Relaxed structures: CuInS2

In CuInS2, one In atom in 8 was replaced by Sr or Lu. All runs used one cell of 32 atoms, in which the atoms and the lattice relaxed.

Sr substituting for In in CuInS2 (I-42d), 1 in 8, relaxed in r2SCAN:
{"group": "I-4", "cell": {"a": 7.832, "c": 22.642}, "sites": [["Cu", "4e", 0, 0, 0.2565], ["Cu", "4f", 0, 0.5, 0.5026], ["Cu", "8g", 0.2431, 0.2463, 0.1275], ["In", "2a", 0, 0, 0], ["In", "2c", 0, 0.5, 0.25], ["In", "2d", 0, 0.5, 0.75], ["In", "8g", 0.2386, 0.2484, 0.8731], ["S", "8g", 0.0111, 0.7584, 0.3144], ["S", "8g", 0.0125, 0.2646, 0.0621], ["S", "8g", 0.0155, 0.2861, 0.5723], ["S", "8g", 0.0172, 0.7729, 0.8073], ["Sr", "2b", 0, 0, 0.5]]}

Sr substituting for In in CuInS2 (I-42d), 1 in 8, relaxed in PBEsol:
{"group": "I-4", "cell": {"a": 7.77, "c": 22.453}, "sites": [["Cu", "4e", 0, 0, 0.2564], ["Cu", "4f", 0, 0.5, 0.5017], ["Cu", "8g", 0.2424, 0.2461, 0.1272], ["In", "2a", 0, 0, 0], ["In", "2c", 0, 0.5, 0.25], ["In", "2d", 0, 0.5, 0.75], ["In", "8g", 0.2388, 0.2489, 0.8733], ["S", "8g", 0.0137, 0.7608, 0.3145], ["S", "8g", 0.0147, 0.2671, 0.0622], ["S", "8g", 0.0178, 0.2879, 0.5718], ["S", "8g", 0.0196, 0.7749, 0.8075], ["Sr", "2b", 0, 0, 0.5]]}

Lu substituting for In in CuInS2 (I-42d), 1 in 8, relaxed in r2SCAN:
{"group": "I-4", "cell": {"a": 7.815, "c": 22.365}, "sites": [["Cu", "4e", 0, 0, 0.2514], ["Cu", "4f", 0, 0.5, 0.0003], ["Cu", "8g", 0.2487, 0.7503, 0.375], ["In", "2a", 0, 0, 0], ["In", "2c", 0, 0.5, 0.25], ["In", "2d", 0, 0.5, 0.75], ["In", "8g", 0.2456, 0.2474, 0.8738], ["Lu", "2b", 0, 0, 0.5], ["S", "8g", 0.0107, 0.2683, 0.5644], ["S", "8g", 0.0124, 0.7629, 0.3129], ["S", "8g", 0.0144, 0.2636, 0.0626], ["S", "8g", 0.0172, 0.7657, 0.8113]]}

Lu substituting for In in CuInS2 (I-42d), 1 in 8, relaxed in PBEsol:
{"group": "I-4", "cell": {"a": 7.759, "c": 22.17}, "sites": [["Cu", "4e", 0, 0, 0.2511], ["Cu", "4f", 0, 0.5, 0.0004], ["Cu", "8g", 0.2485, 0.7506, 0.3751], ["In", "2a", 0, 0, 0], ["In", "2c", 0, 0.5, 0.25], ["In", "2d", 0, 0.5, 0.75], ["In", "8g", 0.2458, 0.2475, 0.8739], ["Lu", "2b", 0, 0, 0.5], ["S", "8g", 0.0128, 0.2701, 0.5642], ["S", "8g", 0.0146, 0.7653, 0.3128], ["S", "8g", 0.0168, 0.2659, 0.0626], ["S", "8g", 0.0195, 0.7677, 0.8115]]}
